Relaxed structures: ZrTaGe2

A uniaxial stress strained ZrTaGe2 along [010]. Positive strain is tensile. Indices refer to the conventional cell of the ordered crystal (Pmm2). On the hexagonal axes of the simpler crystal in which Zr and Ta aren't told apart, [010] is of the type <0001>. The atoms and the rest of the lattice relaxed, so that the only stress is the imposed one.

ZrTaGe2 (Pmm2), -0.8% uniaxial strain along [010], relaxed in PBEsol (VASP):
{"group": "Pmm2", "cell": {"a": 3.063, "b": 4.284, "c": 5.376}, "sites": [["Ge", "1b", 0, 0.5, 0.623], ["Ge", "1d", 0.5, 0.5, 0.149], ["Ta", "1c", 0.5, 0, 0.4667], ["Zr", "1a", 0, 0, 0.9643]]}

ZrTaGe2 (Pmm2), -1.6% uniaxial strain along [010], relaxed in PBEsol (VASP):
{"group": "Pmm2", "cell": {"a": 3.072, "b": 4.249, "c": 5.395}, "sites": [["Ge", "1b", 0, 0.5, 0.6226], ["Ge", "1d", 0.5, 0.5, 0.1496], ["Ta", "1c", 0.5, 0, 0.4668], ["Zr", "1a", 0, 0, 0.9641]]}

ZrTaGe2 (Pmm2), -2.4% uniaxial strain along [010], relaxed in PBEsol (VASP):
{"group": "Pmm2", "cell": {"a": 3.083, "b": 4.215, "c": 5.413}, "sites": [["Ge", "1b", 0, 0.5, 0.6219], ["Ge", "1d", 0.5, 0.5, 0.1502], ["Ta", "1c", 0.5, 0, 0.4669], ["Zr", "1a", 0, 0, 0.964]]}

ZrTaGe2 (Pmm2), -2.4% uniaxial strain along [010], other dimensions held, relaxed in PBEsol (VASP):
{"group": "Pmm2", "cell": {"a": 3.055, "b": 4.215, "c": 5.358}, "sites": [["Ge", "1b", 0, 0.5, 0.6229], ["Ge", "1d", 0.5, 0.5, 0.149], ["Ta", "1c", 0.5, 0, 0.4668], ["Zr", "1a", 0, 0, 0.9642]]}
